Tetragonal NaAuAl2Se4 from first principles

This crystal was modelled from AgAlSe2 (I-42d) by replacing Ag by Na, then replacing 50% of the Na by Au in an ordered pattern.

The geometry is from r2SCAN (our DFT code, 500 eV cutoff) under symmetry constraints. Single-point runs followed with the hybrid HSE06 (our DFT code). Values from PBEsol (VASP) follow a separate relaxation.

Computing times, on virtual CPUs of a shared AMD EPYC server
Method | k-points | One run
r2SCAN (our DFT code) | 5×5×5 | 69 s on 1 CPU
PBEsol (VASP) | 5×5×5 | not given
r2SCAN (our DFT code, second run) | 5×5×5 | 35 s on 1 CPU
DD-RSH-CAM (VASP) | 3×3×3 | not given
HSE06 (our DFT code) | 3×3×3 | 64 s on 1 CPU
One run is the wall time to compute the 8-atom cell from scratch, at fixed geometry with those k-points, plus any analysis of its bands, orbitals and charges, which differs between methods. One run of DD-RSH-CAM (VASP) leaves out the run for its permittivity.

The cell's proportions changed by 24% as it relaxed. A machine-learned potential finds that this structure, once disturbed, distorts and gains at least 23 meV per atom.

The crystal is tetragonal (I-4). Its primitive cell in extended XYZ format, in Å:
8
Lattice="-3.073 3.073 5.3427 3.073 -3.073 5.3427 3.073 3.073 -5.3427" pbc="T T T"
Al 3.073 0 2.671
Al 0 0 5.343
Se 1.484 1.262 3.959
Se 4.335 1.589 1.383
Se 1.589 1.811 -1.383
Se -1.262 1.484 6.726
Au 0 3.073 2.671
Na 0 0 0

Band gap (eV): r2SCAN gives 1.40, HSE06 gives 1.98, PBEsol gives 0.93
Formation energy (eV/atom): r2SCAN gives −0.881, PBEsol gives −0.699
Volume per atom (Å³): r2SCAN gives 25.23, PBEsol gives 24.95
Harmonic-mean electron mass (m_e): r2SCAN gives 0.174, PBEsol gives 0.136
Harmonic-mean hole mass (m_e): r2SCAN gives 1.46, PBEsol gives 1.36
Long-wavelength refractive index: r2SCAN gives 2.45

In r2SCAN the gap is indirect; the valence edge is mainly Se p and Au d; the conduction edge is mainly Au s, Se s and Al s. The hybrid DD-RSH-CAM in the program VASP disagrees on the band gap, giving 2.53 eV.

At 0 K, r2SCAN finds a vibration that is very soft or unstable.